Relaxed structures: MgAl2O4

In MgAl2O4, one Al atom in 8 was replaced by Sb or Au. All runs used one cell of 28 atoms, in which the atoms and the lattice relaxed.

Sb substituting for Al in MgAl2O4 (I41/amd), 1 in 8, relaxed in HSE06 (VASP):
{"group": "P2/m", "cell": {"a": 5.905, "b": 5.79, "c": 8.212, "beta": 91.82}, "sites": [["Al", "1a", 0, 0, 0], ["Al", "1f", 0, 0.5, 0.5], ["Al", "1h", 0.5, 0.5, 0.5], ["Al", "4o", 0.2335, 0.2527, 0.2597], ["Mg", "2m", 0.2567, 0, 0.6169], ["Mg", "2n", 0.2466, 0.5, 0.8726], ["O", "2m", 0.0101, 0, 0.2385], ["O", "2m", 0.4431, 0, 0.2703], ["O", "2n", 0.0204, 0.5, 0.272], ["O", "2n", 0.466, 0.5, 0.2646], ["O", "4o", 0.2173, 0.2418, 0.0276], ["O", "4o", 0.2468, 0.2831, 0.4895], ["Sb", "1d", 0.5, 0, 0]]}

Sb substituting for Al in MgAl2O4 (I41/amd), 1 in 8, relaxed in PBEsol (VASP):
{"group": "P2/m", "cell": {"a": 5.919, "b": 5.806, "c": 8.237, "beta": 91.81}, "sites": [["Al", "1a", 0, 0, 0], ["Al", "1f", 0, 0.5, 0.5], ["Al", "1h", 0.5, 0.5, 0.5], ["Al", "4o", 0.2336, 0.2528, 0.2594], ["Mg", "2m", 0.2561, 0, 0.6173], ["Mg", "2n", 0.2479, 0.5, 0.8721], ["O", "2m", 0.0104, 0, 0.2384], ["O", "2m", 0.4434, 0, 0.2707], ["O", "2n", 0.02, 0.5, 0.2718], ["O", "2n", 0.4658, 0.5, 0.2645], ["O", "4o", 0.2169, 0.2427, 0.0273], ["O", "4o", 0.2468, 0.2829, 0.4897], ["Sb", "1d", 0.5, 0, 0]]}

Sb substituting for Al in MgAl2O4 (I41/amd), 1 in 8, relaxed in r2SCAN (VASP):
{"group": "P2/m", "cell": {"a": 5.907, "b": 5.787, "c": 8.215, "beta": 91.89}, "sites": [["Al", "1a", 0, 0, 0], ["Al", "1f", 0, 0.5, 0.5], ["Al", "1h", 0.5, 0.5, 0.5], ["Al", "4o", 0.233, 0.2527, 0.2598], ["Mg", "2m", 0.2567, 0, 0.6173], ["Mg", "2n", 0.2476, 0.5, 0.8726], ["O", "2m", 0.0098, 0, 0.2385], ["O", "2m", 0.4425, 0, 0.271], ["O", "2n", 0.0199, 0.5, 0.2719], ["O", "2n", 0.4655, 0.5, 0.2647], ["O", "4o", 0.2167, 0.2423, 0.0278], ["O", "4o", 0.2467, 0.2829, 0.4897], ["Sb", "1d", 0.5, 0, 0]]}

Au substituting for Al in MgAl2O4 (I41/amd), 1 in 8, relaxed in HSE06 (VASP):
28
Lattice="-4.0176 0.0264 4.1421 -4.1059 -0.0655 -4.2331 -0.0394 -8.1049 -0.0955" pbc="T T T"
Mg -4.122 -4.101 -4.271
Au -3.129 -7.135 -3.244
O -5.226 -3.017 -3.079
O -2.993 -5.12 -2.975
Mg -2.096 -2.066 -2.121
O -5.208 -1.143 -1.296
Al -1.076 -7.103 -1.127
Al -5.118 -3.07 -1.125
Al -3.068 -5.082 -1.002
O -5.028 -4.996 -0.954
O -3.203 -3.173 -0.967
O -0.988 -0.957 -0.937
O -2.888 -6.888 -0.822
Mg -4.089 -0.036 -0.008
O -7.243 -1.019 0.726
O -0.975 -7.234 0.802
O -5.01 -3.123 0.83
O -3.177 -4.874 0.908
Al -5.072 -5.007 1.004
Al -3.065 -3.037 0.992
Al -1.059 -1.067 0.979
O -5.195 -6.945 1.086
O -2.953 -1.2 1.075
Mg -2.042 -6.038 1.992
O -3.282 -7.291 2.71
O -5.142 -5.117 2.92
O -2.928 -2.901 2.95
Al -3.063 -0.992 2.985

Au substituting for Al in MgAl2O4 (I41/amd), 1 in 8, relaxed in PBEsol (VASP):
28
Lattice="-4.0301 0.0238 4.1455 -4.1142 -0.0695 -4.2321 -0.0457 -8.1483 -0.0963" pbc="T T T"
Mg -4.133 -4.129 -4.27
Au -3.141 -7.176 -3.244
O -5.241 -3.039 -3.079
O -2.996 -5.134 -2.971
Mg -6.16 -6.137 -2.231
Mg -2.103 -2.076 -2.121
O -5.224 -1.156 -1.292
Al -1.084 -7.142 -1.127
Al -5.133 -3.09 -1.123
Al -3.077 -5.109 -1.003
O -5.042 -5.024 -0.953
O -3.21 -3.191 -0.966
O -0.993 -0.959 -0.943
O -2.904 -6.929 -0.822
Mg -4.106 -0.044 -0.015
O -7.27 -1.046 0.726
O -0.997 -7.276 0.801
O -5.026 -3.142 0.834
O -3.186 -4.904 0.913
Al -5.087 -5.038 1.007
Al -3.076 -3.056 0.993
Al -1.065 -1.073 0.979
O -5.201 -6.983 1.089
O -2.966 -1.207 1.074
O -3.294 -7.33 2.712
O -5.159 -5.152 2.93
O -2.942 -2.92 2.952
Al -3.075 -1.002 2.99

Au substituting for Al in MgAl2O4 (I41/amd), 1 in 8, relaxed in r2SCAN (VASP):
28
Lattice="-4.0176 0.0258 4.1359 -4.1072 -0.0719 -4.228 -0.0463 -8.1198 -0.1007" pbc="T T T"
Mg -4.126 -4.115 -4.266
Au -3.136 -7.153 -3.244
O -5.233 -3.03 -3.08
O -2.988 -5.11 -2.967
Mg -2.1 -2.072 -2.122
O -5.213 -1.154 -1.297
Al -1.083 -7.117 -1.13
Al -5.122 -3.081 -1.126
Al -3.069 -5.089 -1.003
O -5.03 -5.007 -0.956
O -3.204 -3.18 -0.967
O -0.993 -0.957 -0.944
O -2.898 -6.904 -0.829
Mg -4.093 -0.042 -0.016
O -7.255 -1.051 0.715
O -1 -7.253 0.792
O -5.011 -3.131 0.828
O -3.179 -4.886 0.905
Al -5.073 -5.018 1.002
Al -3.068 -3.045 0.988
Al -1.063 -1.072 0.974
O -5.183 -6.956 1.083
O -2.958 -1.203 1.071
Mg -2.043 -6.047 1.992
O -3.285 -7.305 2.704
O -5.143 -5.132 2.92
O -2.932 -2.909 2.943
Al -3.067 -1 2.979
